Relaxed structures: NbRu2Al

In NbRu2Al, one Al atom in 8 was replaced by Mn, Pt or Au. All runs used one cell of 32 atoms, in which the atoms and the lattice relaxed.

Mn substituting for Al in NbRu2Al (Fm-3m), 1 in 8, spin-polarized, relaxed in r2SCAN:
{"group": "Fm-3m", "cell": {"a": 12.318}, "sites": [["Al", "4a", 0, 0, 0], ["Al", "24d", 0, 0.25, 0.25], ["Mn", "4b", 0, 0, 0.5], ["Nb", "8c", 0.25, 0.25, 0.25], ["Nb", "24e", 0, 0, 0.2504], ["Ru", "32f", 0.1249, 0.1249, 0.1249], ["Ru", "32f", 0.1259, 0.1259, 0.3741]]}

Mn substituting for Al in NbRu2Al (Fm-3m), 1 in 8, spin-polarized, relaxed in PBEsol:
{"group": "Fm-3m", "cell": {"a": 12.251}, "sites": [["Al", "4a", 0, 0, 0], ["Al", "24d", 0, 0.25, 0.25], ["Mn", "4b", 0, 0, 0.5], ["Nb", "8c", 0.25, 0.25, 0.25], ["Nb", "24e", 0, 0, 0.2506], ["Ru", "32f", 0.1251, 0.1251, 0.1251], ["Ru", "32f", 0.1253, 0.1253, 0.3747]]}

Mn substituting for Al in NbRu2Al (Fm-3m), 1 in 8, spin-polarized, relaxed in r2SCAN+rVV10:
{"group": "Fm-3m", "cell": {"a": 12.289}, "sites": [["Al", "4a", 0, 0, 0], ["Al", "24d", 0, 0.25, 0.25], ["Mn", "4b", 0, 0, 0.5], ["Nb", "8c", 0.25, 0.25, 0.25], ["Nb", "24e", 0, 0, 0.2504], ["Ru", "32f", 0.1249, 0.1249, 0.1249], ["Ru", "32f", 0.1258, 0.1258, 0.3742]]}

Pt substituting for Al in NbRu2Al (Fm-3m), 1 in 8, relaxed in r2SCAN:
{"group": "Fm-3m", "cell": {"a": 12.323}, "sites": [["Al", "4a", 0, 0, 0], ["Al", "24d", 0, 0.25, 0.25], ["Nb", "8c", 0.25, 0.25, 0.25], ["Nb", "24e", 0, 0, 0.2535], ["Pt", "4b", 0, 0, 0.5], ["Ru", "32f", 0.1244, 0.1244, 0.1244], ["Ru", "32f", 0.1283, 0.1283, 0.3717]]}

Pt substituting for Al in NbRu2Al (Fm-3m), 1 in 8, relaxed in PBEsol:
{"group": "Fm-3m", "cell": {"a": 12.264}, "sites": [["Al", "4a", 0, 0, 0], ["Al", "24d", 0, 0.25, 0.25], ["Nb", "8c", 0.25, 0.25, 0.25], ["Nb", "24e", 0, 0, 0.2539], ["Pt", "4b", 0, 0, 0.5], ["Ru", "32f", 0.1244, 0.1244, 0.1244], ["Ru", "32f", 0.1283, 0.1283, 0.3717]]}

Pt substituting for Al in NbRu2Al (Fm-3m), 1 in 8, relaxed in r2SCAN+rVV10:
{"group": "Fm-3m", "cell": {"a": 12.294}, "sites": [["Al", "4a", 0, 0, 0], ["Al", "24d", 0, 0.25, 0.25], ["Nb", "8c", 0.25, 0.25, 0.25], ["Nb", "24e", 0, 0, 0.2536], ["Pt", "4b", 0, 0, 0.5], ["Ru", "32f", 0.1244, 0.1244, 0.1244], ["Ru", "32f", 0.1282, 0.1282, 0.3718]]}

Au substituting for Al in NbRu2Al (Fm-3m), 1 in 8, relaxed in r2SCAN:
{"group": "Fm-3m", "cell": {"a": 12.338}, "sites": [["Al", "4a", 0, 0, 0], ["Al", "24d", 0, 0.25, 0.25], ["Au", "4b", 0, 0, 0.5], ["Nb", "8c", 0.25, 0.25, 0.25], ["Nb", "24e", 0, 0, 0.2525], ["Ru", "32f", 0.124, 0.124, 0.124], ["Ru", "32f", 0.1289, 0.1289, 0.3711]]}

Au substituting for Al in NbRu2Al (Fm-3m), 1 in 8, relaxed in PBEsol:
{"group": "Fm-3m", "cell": {"a": 12.278}, "sites": [["Al", "4a", 0, 0, 0], ["Al", "24d", 0, 0.25, 0.25], ["Au", "4b", 0, 0, 0.5], ["Nb", "8c", 0.25, 0.25, 0.25], ["Nb", "24e", 0, 0, 0.2528], ["Ru", "32f", 0.1241, 0.1241, 0.1241], ["Ru", "32f", 0.1289, 0.1289, 0.3711]]}

Au substituting for Al in NbRu2Al (Fm-3m), 1 in 8, relaxed in r2SCAN+rVV10:
{"group": "Fm-3m", "cell": {"a": 12.309}, "sites": [["Al", "4a", 0, 0, 0], ["Al", "24d", 0, 0.25, 0.25], ["Au", "4b", 0, 0, 0.5], ["Nb", "8c", 0.25, 0.25, 0.25], ["Nb", "24e", 0, 0, 0.2526], ["Ru", "32f", 0.1241, 0.1241, 0.1241], ["Ru", "32f", 0.1289, 0.1289, 0.3711]]}

Au substituting for Al in NbRu2Al (Fm-3m), 1 in 8, relaxed in HSE06:
{"group": "Fm-3m", "cell": {"a": 12.28}, "sites": [["Al", "4a", 0, 0, 0], ["Al", "24d", 0, 0.25, 0.25], ["Au", "4b", 0, 0, 0.5], ["Nb", "8c", 0.25, 0.25, 0.25], ["Nb", "24e", 0, 0, 0.2524], ["Ru", "32f", 0.1241, 0.1241, 0.1241], ["Ru", "32f", 0.1289, 0.1289, 0.3711]]}
